Crystal record: LaZn4Ga2 (Cmmm)

This crystal was derived from ScZn4Ga2 (Cmmm) by replacing Sc by La.

Structure relaxed by r2SCAN in our DFT code. Relaxed separately: the hybrid HSE06 (our DFT code), PBEsol (our DFT code) and the machine-learned potential PET-OMat-S.

Computing times, on virtual CPUs of a shared AMD EPYC server
Method | k-points | One run
r2SCAN (our DFT code) | 10×10×10 | 94 s on 1 CPU
r2SCAN (GPAW) | 10×10×10 | not given
PBEsol (our DFT code) | 10×10×10 | 1.8 min on 1 CPU
r2SCAN+SOC (our DFT code) | 10×10×10 | 2.4 min on 4 CPUs
mBEEF (VASP) | 10×10×10 | not given
HSE06 (our DFT code) | 8×8×8 | 61 s on 8 CPUs
PET-OMat-S | n/a | under 1 s on 1 CPU
One run is the wall time to compute the 7-atom cell from scratch, at fixed geometry with those k-points, plus any analysis of its bands, orbitals and charges, which differs between methods.

HSE06 tends to make a metal's bands too wide and its moments too large, so a GGA is often nearer to measurement. The density of states is a broadened average over interpolated bands, and can be 20% or more from the value at the Fermi level itself.

Property | Method and value
Formation energy (eV/atom) | r2SCAN gives −0.379, HSE06 gives −0.385, PBEsol gives −0.350, PET-OMat-S gives −0.348
Volume per atom (Å³) | r2SCAN gives 17.98, HSE06 gives 18.48, PBEsol gives 17.54, PET-OMat-S gives 18.56
Bulk modulus (GPa) | HSE06 gives 73, PBEsol gives 83, PET-OMat-S gives 69
Density of states at E_F (states/eV per atom) | r2SCAN gives 0.31, HSE06 gives 0.29, PBEsol gives 0.32
Shear modulus (GPa) | HSE06 gives 42, PBEsol gives 41, PET-OMat-S gives 38
Debye temperature from elasticity (K) | HSE06 gives 308, PBEsol gives 304, PET-OMat-S gives 295
Highest phonon at Γ (cm⁻¹) | HSE06 gives 219, PBEsol gives 225, PET-OMat-S gives 211

It has no band gap in r2SCAN. It has none in HSE06 either.

At 0 K, PBEsol finds no imaginary vibration at the zone centre.

The crystal is orthorhombic (Cmmm). Its primitive cell in extended XYZ format, in Å:
7
Lattice="2.119 -7.0524 0 2.119 7.0524 0 0 0 4.2098" pbc="T T T"
La 0 0 0
Zn 2.119 -2.723 0
Zn 2.119 2.723 0
Zn 2.119 -4.411 2.105
Zn 2.119 4.411 2.105
Ga 2.119 -1.262 2.105
Ga 2.119 1.262 2.105